Relaxed structures: BaSnO3

A uniaxial stress strained BaSnO3 along [001]. Positive strain is tensile. Indices refer to the conventional cell of the ordered crystal (Pm-3m). The atoms and the rest of the lattice relaxed, so that the only stress is the imposed one.

BaSnO3 (Pm-3m), relaxed in RPBE (GPAW):
{"group": "Pm-3m", "cell": {"a": 4.213}, "sites": [["Ba", "1b", 0.5, 0.5, 0.5], ["O", "3d", 0, 0, 0.5], ["Sn", "1a", 0, 0, 0]]}

BaSnO3 (Pm-3m), -1% uniaxial strain along [001], relaxed in r2SCAN (VASP):
{"group": "P4/mmm", "cell": {"a": 4.145, "c": 4.094}, "sites": [["Ba", "1d", 0.5, 0.5, 0.5], ["O", "1b", 0, 0, 0.5], ["O", "2f", 0, 0.5, 0], ["Sn", "1a", 0, 0, 0]]}

BaSnO3 (Pm-3m), -1% uniaxial strain along [001], relaxed in PBEsol (VASP):
{"group": "P4/mmm", "cell": {"a": 4.135, "c": 4.084}, "sites": [["Ba", "1d", 0.5, 0.5, 0.5], ["O", "1b", 0, 0, 0.5], ["O", "2f", 0, 0.5, 0], ["Sn", "1a", 0, 0, 0]]}

BaSnO3 (Pm-3m), -0.5% uniaxial strain along [001], relaxed in r2SCAN (VASP):
{"group": "P4/mmm", "cell": {"a": 4.14, "c": 4.115}, "sites": [["Ba", "1d", 0.5, 0.5, 0.5], ["O", "1b", 0, 0, 0.5], ["O", "2f", 0, 0.5, 0], ["Sn", "1a", 0, 0, 0]]}

BaSnO3 (Pm-3m), -0.5% uniaxial strain along [001], relaxed in PBEsol (VASP):
{"group": "P4/mmm", "cell": {"a": 4.13, "c": 4.104}, "sites": [["Ba", "1d", 0.5, 0.5, 0.5], ["O", "1b", 0, 0, 0.5], ["O", "2f", 0, 0.5, 0], ["Sn", "1a", 0, 0, 0]]}

BaSnO3 (Pm-3m), +0.5% uniaxial strain along [001], relaxed in r2SCAN (VASP):
{"group": "P4/mmm", "cell": {"a": 4.131, "c": 4.156}, "sites": [["Ba", "1d", 0.5, 0.5, 0.5], ["O", "1b", 0, 0, 0.5], ["O", "2f", 0, 0.5, 0], ["Sn", "1a", 0, 0, 0]]}

BaSnO3 (Pm-3m), +0.5% uniaxial strain along [001], relaxed in PBEsol (VASP):
{"group": "P4/mmm", "cell": {"a": 4.12, "c": 4.145}, "sites": [["Ba", "1d", 0.5, 0.5, 0.5], ["O", "1b", 0, 0, 0.5], ["O", "2f", 0, 0.5, 0], ["Sn", "1a", 0, 0, 0]]}

BaSnO3 (Pm-3m), +1% uniaxial strain along [001], relaxed in r2SCAN (VASP):
{"group": "P4/mmm", "cell": {"a": 4.126, "c": 4.177}, "sites": [["Ba", "1d", 0.5, 0.5, 0.5], ["O", "1b", 0, 0, 0.5], ["O", "2f", 0, 0.5, 0], ["Sn", "1a", 0, 0, 0]]}

BaSnO3 (Pm-3m), +1% uniaxial strain along [001], relaxed in PBEsol (VASP):
{"group": "P4/mmm", "cell": {"a": 4.116, "c": 4.166}, "sites": [["Ba", "1d", 0.5, 0.5, 0.5], ["O", "1b", 0, 0, 0.5], ["O", "2f", 0, 0.5, 0], ["Sn", "1a", 0, 0, 0]]}

BaSnO3 (Pm-3m), +1% uniaxial strain along [001], relaxed in RPBE (GPAW):
{"group": "P4/mmm", "cell": {"a": 4.204, "c": 4.255}, "sites": [["Ba", "1d", 0.5, 0.5, 0.5], ["O", "1b", 0, 0, 0.5], ["O", "2f", 0, 0.5, 0], ["Sn", "1a", 0, 0, 0]]}

BaSnO3 (Pm-3m), +1% uniaxial strain along [001], other dimensions held, relaxed in r2SCAN (VASP):
{"group": "P4/mmm", "cell": {"a": 4.135, "c": 4.177}, "sites": [["Ba", "1d", 0.5, 0.5, 0.5], ["O", "1b", 0, 0, 0.5], ["O", "2f", 0, 0.5, 0], ["Sn", "1a", 0, 0, 0]]}

BaSnO3 (Pm-3m), +1% uniaxial strain along [001], other dimensions held, relaxed in PBEsol (VASP):
{"group": "P4/mmm", "cell": {"a": 4.125, "c": 4.166}, "sites": [["Ba", "1d", 0.5, 0.5, 0.5], ["O", "1b", 0, 0, 0.5], ["O", "2f", 0, 0.5, 0], ["Sn", "1a", 0, 0, 0]]}
